Relaxed structures: MgZn3O4

The Mg and Zn atoms of MgZn3O4 were arranged in different patterns on the sites that they share. All patterns used one cell of 16 atoms with 8 of these sites, and the atoms and the lattice relaxed.

MgZn3O4 (Pc), relaxed in r2SCAN (VASP):
{"group": "Pc", "cell": {"a": 6.119, "b": 5.622, "c": 6.136, "beta": 116.05}, "sites": [["Mg", "2a", 0.001, 0.4155, 0.003], ["O", "2a", 0.1866, 0.4185, 0.8105], ["O", "2a", 0.4397, 0.0847, 0.5585], ["O", "2a", 0.6938, 0.4182, 0.3088], ["O", "2a", 0.941, 0.0843, 0.0601], ["Zn", "2a", 0.2495, 0.0866, 0.7506], ["Zn", "2a", 0.4995, 0.4191, 0.4969], ["Zn", "2a", 0.7495, 0.0821, 0.2509]]}

MgZn3O4 (Pc), relaxed in PBEsol (VASP):
{"group": "Pc", "cell": {"a": 6.12, "b": 5.618, "c": 6.144, "beta": 116.12}, "sites": [["Mg", "2a", 0.0015, 0.4146, 0.003], ["O", "2a", 0.1877, 0.4183, 0.8107], ["O", "2a", 0.4395, 0.0843, 0.5587], ["O", "2a", 0.693, 0.4185, 0.308], ["O", "2a", 0.9404, 0.0824, 0.0606], ["Zn", "2a", 0.2498, 0.0867, 0.7508], ["Zn", "2a", 0.4995, 0.4183, 0.4966], ["Zn", "2a", 0.7492, 0.0828, 0.251]]}

MgZn3O4 (Cm), relaxed in r2SCAN (VASP):
{"group": "Cm", "cell": {"a": 10.391, "b": 6.493, "c": 5.621, "beta": 90.08}, "sites": [["Mg", "2a", 0.2467, 0, 0.9172], ["Mg", "2a", 0.4976, 0, 0.5833], ["O", "2a", 0.187, 0.5, 0.5838], ["O", "2a", 0.1917, 0, 0.583], ["O", "2a", 0.4361, 0, 0.9127], ["O", "2a", 0.4418, 0.5, 0.9137], ["O", "4b", 0.1896, 0.2499, 0.0812], ["O", "4b", 0.44, 0.2484, 0.4157], ["Zn", "2a", 0.0004, 0, 0.5771], ["Zn", "2a", 0.2506, 0.5, 0.9161], ["Zn", "4b", 0.2488, 0.2527, 0.415], ["Zn", "4b", 0.4985, 0.2469, 0.0817]]}

MgZn3O4 (Cm), relaxed in PBEsol (VASP):
{"group": "Cm", "cell": {"a": 10.402, "b": 6.49, "c": 5.62, "beta": 90.13}, "sites": [["Mg", "2a", 0.2467, 0, 0.9173], ["Mg", "2a", 0.4985, 0, 0.5836], ["O", "2a", 0.1881, 0.5, 0.5836], ["O", "2a", 0.1911, 0, 0.5819], ["O", "2a", 0.4364, 0, 0.9137], ["O", "2a", 0.4417, 0.5, 0.9134], ["O", "4b", 0.1892, 0.2508, 0.0816], ["O", "4b", 0.4396, 0.2488, 0.4154], ["Zn", "2a", 0.2506, 0.5, 0.9162], ["Zn", "2a", 0.4999, 0.5, 0.5767], ["Zn", "4b", 0.249, 0.2522, 0.4147], ["Zn", "4b", 0.4985, 0.2473, 0.0823]]}

MgZn3O4 (Pm), relaxed in r2SCAN (VASP):
{"group": "Pm", "cell": {"a": 5.19, "b": 3.255, "c": 5.614, "beta": 90.04}, "sites": [["Mg", "1a", 0.4955, 0, 0.42], ["O", "1a", 0.3784, 0, 0.0872], ["O", "1a", 0.8755, 0, 0.4191], ["O", "1b", 0.3803, 0.5, 0.5817], ["O", "1b", 0.8764, 0.5, 0.9183], ["Zn", "1a", 0.9957, 0, 0.0847], ["Zn", "1b", 0.4919, 0.5, 0.917], ["Zn", "1b", 0.9987, 0.5, 0.5848]]}

MgZn3O4 (Cc), relaxed in r2SCAN (VASP):
{"group": "Cc", "cell": {"a": 10.377, "b": 6.49, "c": 5.632, "beta": 90.01}, "sites": [["Mg", "4a", 0.3787, 0.1266, 0.583], ["O", "4a", 0.1836, 0.3738, 0.0821], ["O", "4a", 0.1888, 0.125, 0.5821], ["O", "4a", 0.4344, 0.1227, 0.915], ["O", "4a", 0.4348, 0.3753, 0.4144], ["Zn", "4a", 0.1255, 0.3729, 0.4174], ["Zn", "4a", 0.1258, 0.1218, 0.9127], ["Zn", "4a", 0.3757, 0.3735, 0.0803]]}

MgZn3O4 (Cc), relaxed in PBEsol (VASP):
{"group": "Cc", "cell": {"a": 10.389, "b": 6.486, "c": 5.631, "beta": 90.0}, "sites": [["Mg", "4a", 0.13, 0.1271, 0.9165], ["O", "4a", 0.1865, 0.1232, 0.584], ["O", "4a", 0.1867, 0.376, 0.0862], ["O", "4a", 0.4356, 0.1262, 0.9181], ["O", "4a", 0.4398, 0.3748, 0.4182], ["Zn", "4a", 0.1275, 0.374, 0.4195], ["Zn", "4a", 0.3769, 0.1265, 0.5831], ["Zn", "4a", 0.3773, 0.378, 0.0873]]}
